Orthorhombic MgLaNO from first principles

The starting structure is a calculated one from the Open Quantum Materials Database.

The geometry is from r2SCAN (our DFT code, 500 eV cutoff) under symmetry constraints. Values from the hybrid HSE06 (our DFT code), PBEsol (our DFT code) and the machine-learned potential MACE-MPA-0 follow a separate relaxation.

Computing times, on virtual CPUs of a shared AMD EPYC server
Method | k-points | One run
r2SCAN (our DFT code) | 6×4×5 | 55 s on 1 CPU
PBEsol (our DFT code) | 6×4×5 | 36 s on 1 CPU
r2SCAN+D3(BJ)-ATM (our DFT code) | 6×4×5 | 25 s on 1 CPU
DD-r2SCANH (our DFT code) | 3×2×3 | 46 s on 1 CPU
HSE06 (our DFT code) | 4×3×4 | 68 s on 1 CPU
MACE-MPA-0 | n/a | under 1 s on 1 CPU
One run is the wall time to compute the 8-atom cell from scratch, at fixed geometry with those k-points, plus any analysis of its bands, orbitals and charges, which differs between methods. One run of DD-r2SCANH (our DFT code) leaves out the run for its permittivity. Semilocal runs correct the energies, forces and stresses of HSE06 (our DFT code) for a coarse k-mesh, and a single run's time leaves them out.

The HSE06 k-mesh is coarse, which can put its gap about 0.05 eV off.

The crystal is orthorhombic (Pmc21). Its primitive cell in fractional coordinates:
a, b, c = 3.98, 6.029, 5.466 Å; α, β, γ = 90°, 90°, 90°
N 0 0.182 0.4572
N 0 0.818 0.9572
O 0.5 0.3789 0.8716
O 0.5 0.6211 0.3716
Mg 0.5 0.3163 0.514
Mg 0.5 0.6837 0.014
La 0 0.2111 0.9971
La 0 0.7889 0.4971

La has 2 N at 2.38 to 2.52 and 2 O at 2.34 Å; Mg has 2 N at 2.17 and 2 O at 1.99 to 2.00 Å.

Property | r2SCAN | HSE06 | PBEsol | MACE-MPA-0
Band gap (eV) | 1.35 | 2.06 | 0.92 | n/a
Formation energy (eV/atom) | −2.106 | −1.958 | −1.938 | −1.987
Volume per atom (Å³) | 16.39 | 16.37 | 16.13 | 16.72
Mean static permittivity | 15.6 | n/a | n/a | n/a
Bulk modulus (GPa) | n/a | 93 | 85 | 86
Harmonic-mean electron mass (m_e) | 0.384 | 0.361 | 0.352 | n/a
Mean electronic permittivity | 5.14 | n/a | n/a | n/a
Shear modulus (GPa) | n/a | 30 | 27 | 24

In r2SCAN the gap is indirect; the valence edge is mainly N p. LDA in the program GPAW has no result, as it didn't converge within the allowed steps.

At 0 K, r2SCAN finds no imaginary vibration at the zone centre.